Relaxed structures: HfN

The crystal structure of HfN was changed from P63/mmc to rocksalt, zinc blende or wurtzite. The composition was held, and the atoms and the lattice relaxed within each structure's symmetry.

HfN (P63mc), relaxed in PBEsol (VASP):
{"group": "P6_3mc", "cell": {"a": 3.454, "c": 5.564}, "sites": [["Hf", "2b", "1/3", "2/3", 0.9996], ["N", "2b", "1/3", "2/3", 0.3764]]}
